Relaxed structures: MnNi3

In MnNi3, one Ni atom in 24 was replaced by V or Nb. All runs used one cell of 32 atoms, in which the atoms and the lattice relaxed.

V substituting for Ni in MnNi3 (Pm-3m), 1 in 24, spin-polarized, relaxed in r2SCAN (doubtful):
{"group": "P4/mmm", "cell": {"a": 7.118, "c": 7.105}, "sites": [["Mn", "4j", 0.2537, 0.2537, 0], ["Mn", "4k", 0.2503, 0.2503, 0.5], ["Ni", "1b", 0, 0, 0.5], ["Ni", "1c", 0.5, 0.5, 0], ["Ni", "1d", 0.5, 0.5, 0.5], ["Ni", "2e", 0, 0.5, 0.5], ["Ni", "2f", 0, 0.5, 0], ["Ni", "8s", 0, 0.2522, 0.2507], ["Ni", "8t", 0.2502, 0.5, 0.2507], ["V", "1a", 0, 0, 0]]}

V substituting for Ni in MnNi3 (Pm-3m), 1 in 24, spin-polarized, relaxed in PBEsol (doubtful):
{"group": "P4/mmm", "cell": {"a": 7.025, "c": 7.018}, "sites": [["Mn", "4j", 0.2518, 0.2518, 0], ["Mn", "4k", 0.2501, 0.2501, 0.5], ["Ni", "1b", 0, 0, 0.5], ["Ni", "1c", 0.5, 0.5, 0], ["Ni", "1d", 0.5, 0.5, 0.5], ["Ni", "2e", 0, 0.5, 0.5], ["Ni", "2f", 0, 0.5, 0], ["Ni", "8s", 0, 0.2517, 0.2493], ["Ni", "8t", 0.2501, 0.5, 0.2502], ["V", "1a", 0, 0, 0]]}

Nb substituting for Ni in MnNi3 (Pm-3m), 1 in 24, spin-polarized, relaxed in r2SCAN:
{"group": "P4/mmm", "cell": {"a": 7.181, "c": 7.09}, "sites": [["Mn", "4j", 0.2622, 0.2622, 0], ["Mn", "4k", 0.2494, 0.2494, 0.5], ["Nb", "1a", 0, 0, 0], ["Ni", "1b", 0, 0, 0.5], ["Ni", "1c", 0.5, 0.5, 0], ["Ni", "1d", 0.5, 0.5, 0.5], ["Ni", "2e", 0, 0.5, 0.5], ["Ni", "2f", 0, 0.5, 0], ["Ni", "8s", 0, 0.2555, 0.2496], ["Ni", "8t", 0.2504, 0.5, 0.2534]]}

Nb substituting for Ni in MnNi3 (Pm-3m), 1 in 24, spin-polarized, relaxed in PBEsol:
{"group": "P4/mmm", "cell": {"a": 7.063, "c": 7.048}, "sites": [["Mn", "4j", 0.2573, 0.2573, 0], ["Mn", "4k", 0.2502, 0.2502, 0.5], ["Nb", "1a", 0, 0, 0], ["Ni", "1b", 0, 0, 0.5], ["Ni", "1c", 0.5, 0.5, 0], ["Ni", "1d", 0.5, 0.5, 0.5], ["Ni", "2e", 0, 0.5, 0.5], ["Ni", "2f", 0, 0.5, 0], ["Ni", "8s", 0, 0.2556, 0.2527], ["Ni", "8t", 0.2507, 0.5, 0.2517]]}
